Relaxed structures from a DFT study of SnO2 (P42/mnm) with F on 3.12% of the O sites (1.7×10²¹ cm⁻³); periodic array of neutral dopants, at the undoped r2SCAN lattice

They can include metastable forms, forms that only their symmetry keeps from distorting, and reference structures, such as a clean host or a free molecule. Many lattices were held, and may come from another functional.

A doped cell (Sn16O31F), relaxed in r2SCAN on the undoped crystal's lattice:
{"group": "Fmm2", "cell": {"a": 12.804, "b": 13.461, "c": 13.461}, "sites": [["F", "4a", 0, 0, 0.8477], ["O", "4a", 0, 0, 0.1575], ["O", "4a", 0, 0, 0.3493], ["O", "4a", 0, 0, 0.6546], ["O", "8b", 0.25, 0.25, 0.0978], ["O", "8b", 0.25, 0.25, 0.4032], ["O", "8c", 0, 0.2486, 0.4029], ["O", "8c", 0, 0.2498, 0.0978], ["O", "8d", 0.2439, 0, 0.1494], ["O", "8d", 0.2482, 0, 0.8453], ["O", "16e", 0.1226, 0.0969, 0.9966], ["O", "16e", 0.1242, 0.1509, 0.7512], ["O", "16e", 0.1252, 0.1529, 0.2508], ["O", "16e", 0.1258, 0.0966, 0.5016], ["Sn", "4a", 0, 0, 0.0094], ["Sn", "4a", 0, 0, 0.5004], ["Sn", "8b", 0.25, 0.25, 0.2507], ["Sn", "8c", 0, 0.2498, 0.2504], ["Sn", "8d", 0.1243, 0, 0.2531], ["Sn", "8d", 0.131, 0, 0.7406], ["Sn", "8d", 0.2484, 0, 0.9971], ["Sn", "16e", 0.1249, 0.2496, 0.5002]]}
